Relaxed structures: BaFeO3

One point defect at a time was put into BaFeO3: O vacancy (site 2 of 2); Ba vacancy (site 1 of 2); O interstitial. The perfect cell has 30 atoms. Its lattice was held, and the atoms relaxed.

A neutral O vacancy (site 2 of 2) in BaFeO3 (P63/mmc), 30-atom cell, spin-polarized, relaxed in r2SCAN:
29
Lattice="5.625 0 0 -2.8125 4.8714 0 0 0 13.6641" pbc="T T T"
Fe 2.813 4.823 0.012
O 1.45 0.824 1.135
O 4.175 0.824 1.135
Ba 0 3.227 1.195
O 2.813 3.198 1.153
Fe 2.813 1.604 2.143
O 1.591 2.284 3.426
O 4.034 2.284 3.426
Ba 2.813 4.864 3.354
O 2.813 0.176 3.466
Fe 2.813 1.585 4.676
Ba 0 3.269 5.489
O 2.813 3.159 5.678
O 1.395 0.872 5.809
O 4.23 0.872 5.809
Fe 2.813 4.716 6.655
O -1.362 4.04 7.963
O 1.362 4.04 7.963
Ba 2.813 1.654 8.082
Fe 0 3.443 9.05
O -1.226 2.552 10.152
O 1.226 2.552 10.152
Ba 2.813 4.859 10.341
O 0 4.816 10.392
Fe 0 3.25 11.503
Ba 2.813 1.625 12.478
O 0 1.688 12.458
O -1.379 4.022 12.536
O 1.379 4.022 12.536

A neutral O vacancy (site 2 of 2) in BaFeO3 (P63/mmc), 30-atom cell, spin-polarized, relaxed in PBEsol:
29
Lattice="5.5752 0 0 -2.7876 4.8282 0 0 0 13.5589" pbc="T T T"
Fe 2.788 4.804 0.006
O 1.428 0.801 1.121
O 4.148 0.801 1.121
O 2.788 3.154 1.142
Ba 0 3.195 1.21
Fe 2.788 1.582 2.127
Ba 2.788 4.816 3.341
O 2.788 0.143 3.422
O 1.555 2.283 3.403
O 4.02 2.283 3.403
Fe 2.788 1.585 4.648
Ba 0 3.241 5.448
O 2.788 3.128 5.646
O 1.383 0.854 5.739
O 4.192 0.854 5.739
Fe 2.788 4.695 6.629
O -1.366 4.036 7.884
O 1.366 4.036 7.884
Ba 2.788 1.652 8.02
Fe 0 3.423 8.963
O -1.218 2.534 10.076
O 1.218 2.534 10.076
Ba 2.788 4.823 10.247
O 0 4.792 10.295
Fe 0 3.218 11.441
O 0 1.632 12.401
Ba 2.788 1.601 12.382
O -1.367 3.965 12.445
O 1.367 3.965 12.445

A neutral Ba vacancy (site 1 of 2) in BaFeO3 (P63/mmc), 30-atom cell, spin-polarized, relaxed in r2SCAN:
{"group": "P-6m2", "cell": {"a": 5.625, "c": 13.664}, "sites": [["Ba", "1b", 0, 0, 0.5], ["Ba", "2h", "1/3", "2/3", 0.1467], ["Ba", "2i", "2/3", "1/3", 0.3396], ["Fe", "2g", 0, 0, 0.2356], ["Fe", "2h", "1/3", "2/3", 0.4035], ["Fe", "2i", "2/3", "1/3", 0.0914], ["O", "3j", 0.5246, 0.0492, 0], ["O", "3k", 0.0444, 0.5222, 0.5], ["O", "6n", 0.1741, 0.3482, 0.3336], ["O", "6n", 0.3492, 0.1746, 0.1682]]}

A neutral Ba vacancy (site 1 of 2) in BaFeO3 (P63/mmc), 30-atom cell, spin-polarized, relaxed in PBEsol:
{"group": "P-6m2", "cell": {"a": 5.575, "c": 13.559}, "sites": [["Ba", "1b", 0, 0, 0.5], ["Ba", "2h", "1/3", "2/3", 0.1472], ["Ba", "2i", "2/3", "1/3", 0.3393], ["Fe", "2g", 0, 0, 0.2388], ["Fe", "2h", "1/3", "2/3", 0.4038], ["Fe", "2i", "2/3", "1/3", 0.092], ["O", "3j", 0.523, 0.046, 0], ["O", "3k", 0.0412, 0.5206, 0.5], ["O", "6n", 0.1722, 0.3443, 0.3328], ["O", "6n", 0.3459, 0.1729, 0.1691]]}

A neutral O interstitial in BaFeO3 (P63/mmc), 30-atom cell, spin-polarized, relaxed in r2SCAN:
31
Lattice="5.625 0 0 -2.8125 4.8714 0 0 0 13.6641" pbc="T T T"
Fe 5.6 0.001 0.034
O 1.466 0.828 1.154
O 4.187 0.839 1.191
O 2.781 3.182 1.2
Ba -0.07 3.256 1.155
Fe 2.837 1.61 2.145
Ba 0.019 0.033 3.486
O 2.736 0.334 3.486
O 1.512 2.114 3.486
O 3.963 2.364 3.486
O 0.922 3.343 3.486
Fe 2.837 1.61 4.828
O 1.466 0.828 5.819
O 4.187 0.839 5.782
O 2.781 3.182 5.773
Ba -0.07 3.256 5.818
Fe 5.6 0.001 6.939
O -0.037 1.669 8.069
O -1.414 4.032 8.078
O 1.32 4.035 8.058
Ba 2.772 1.624 8.173
Fe -0.038 3.247 9.059
O -1.26 2.536 10.318
O 1.193 2.541 10.318
O -0.036 4.664 10.318
Ba 2.772 4.87 10.318
Fe -0.038 3.247 11.578
Ba 2.772 1.624 12.464
O -0.037 1.669 12.568
O -1.414 4.032 12.559
O 1.32 4.035 12.579

A neutral O interstitial in BaFeO3 (P63/mmc), 30-atom cell, spin-polarized, relaxed in PBEsol:
31
Lattice="5.5752 0 0 -2.7876 4.8282 0 0 0 13.5589" pbc="T T T"
Fe 5.551 0.001 0.036
O 1.444 0.816 1.13
Ba -0.071 3.227 1.135
O 4.162 0.825 1.17
O 2.758 3.168 1.178
Fe 2.813 1.597 2.125
Ba 0.019 0.029 3.46
O 2.7 0.321 3.46
O 1.49 2.098 3.46
O 3.944 2.348 3.46
O 0.896 3.326 3.46
Fe 2.813 1.597 4.794
O 4.162 0.825 5.749
O 2.758 3.168 5.741
O 1.444 0.816 5.789
Ba -0.071 3.227 5.784
Fe 5.551 0.001 6.883
O -0.035 1.644 8.001
O -1.409 4 8.01
O 1.318 4.004 7.988
Ba 2.748 1.609 8.11
Fe -0.037 3.217 8.991
O -1.268 2.501 10.239
O 1.202 2.507 10.239
O -0.035 4.644 10.239
Ba 2.747 4.827 10.239
Fe -0.037 3.217 11.487
Ba 2.748 1.609 12.368
O -0.035 1.644 12.477
O -1.409 4 12.468
O 1.318 4.004 12.49
